Orthorhombic Sr2Pr2Fe4O11 from first principles

The starting structure is that of Ba2Nd2Fe4O11 (Cmmm), with Nd replaced by Pr, and Ba replaced by Sr.

VASP relaxed the atoms and the lattice in PBE+U, with PBE PAW potentials (O, Fe_pv, Sr_sv, Pr_3), a 520 eV cutoff, Gaussian smearing of 0.05 eV, U = 5.3 eV on Fe d and 3×3×6 k-points along the computed cell's own vectors. r2SCAN was run once at that geometry, with no U, from the same starting spins. The spins are collinear and spin–orbit coupling is left out, so no moment has an orbital part. An atom's moment is the part within a sphere round it, so the atoms' moments needn't add up to the cell's. In a test, such moments on V to Ni lay typically 0.2 to 0.4 μB from measured ordered moments. In a test, a search of spin orders like the one below ended with antiparallel spins for three in four known antiferromagnets, and with parallel ones for seven in eight ferromagnets.

Computing times, on virtual CPUs of a shared server
Method | k-points | Work | Runs | Total CPU time
PBE+U (VASP) | 3×3×6 | 1 cell of 19 atoms, relaxed | 6 | 85 min
r2SCAN (VASP) | 3×3×6 | 1 cell of 19 atoms, fixed geometry | 1 | 27 min
A total includes any relaxation, mostly from another method's geometry, and further runs for band edges, spin states, other properties or references, whose cells and meshes can differ.

A machine-learned potential finds that the relaxed structure, once disturbed, distorts and gains about 7 meV per atom or more. The 4f electrons of Pr are frozen in the core, as in Pr³⁺, so no computed moment includes theirs. By Hund's rules the free ion has 3.2 μB, from spin and orbit together, and a crystal's field can lower that. The PBE+U formation energy is against the pure elements, each relaxed by the same method but with no U on Fe. It includes the fitted corrections of Wang et al. (2021) that the Materials Project uses: −0.687 eV for each O and −2.256 eV for each Fe. In a test on known compounds, such values lay typically 0.05 eV per atom from measured enthalpies, and over 0.18 in one case of ten. It doesn't show whether the crystal is stable against other compounds.

The crystal is orthorhombic, Cmmm (No. 65), with a = 7.972 Å, b = 15.670 Å, c = 3.901 Å. These and the sites are of the conventional cell, and the computed one has 19 atoms.

Element | Site | Position | Spin moment in PBE+U, without the 4f electrons of Pr (μB) | Spin moment in r2SCAN, without the 4f electrons of Pr (μB)
O | 8p | 0.2426, 0.1093, 0 | 0.03 | 0.03
O | 4j | 0, 0.0909, 1/2 | 0.16 | 0.21
O | 4j | 0, 0.3763, 1/2 | −0.16 | −0.20
O | 4i | 0, 0.2469, 0 | 0.06 | 0.08
O | 2b | 0, 1/2, 0 | −0.15 | −0.18
Fe | 4i | 0, 0.1258, 0 | 4.18 | 3.92
Fe | 4i | 0, 0.3732, 0 | −4.26 | −4.01
Sr | 4f | 1/4, 1/4, 1/2 | 0.00 | 0.00
Pr | 4h | 0.2704, 0, 1/2 | 0.00 | 0.00

Net spin moment of the 19-atom cell, without the 4f electrons of Pr: PBE+U gives 0.00 μB, r2SCAN gives 0.00 μB
Formation energy: PBE+U gives −2.582 eV/atom
Volume: PBE+U gives 12.82 Å³ per atom

In PBE+U the state given has antiparallel spins that cancel, and a gap at the computed k-points. Its spins started with sizes of 5 μB on Fe. The crystal was first relaxed from a start with parallel spins, and two other patterns of signs were then tried at that geometry. The lower lay 152 meV per atom of Fe below the first state, so it was relaxed in its turn and is the one given. The first had parallel spins, with a net moment of 20.00 μB for this cell. An order that wasn't tried may lie lower. The relaxation kept the symmetry of the atoms and their starting spins. Any distortions of under 0.02 Å were then averaged out.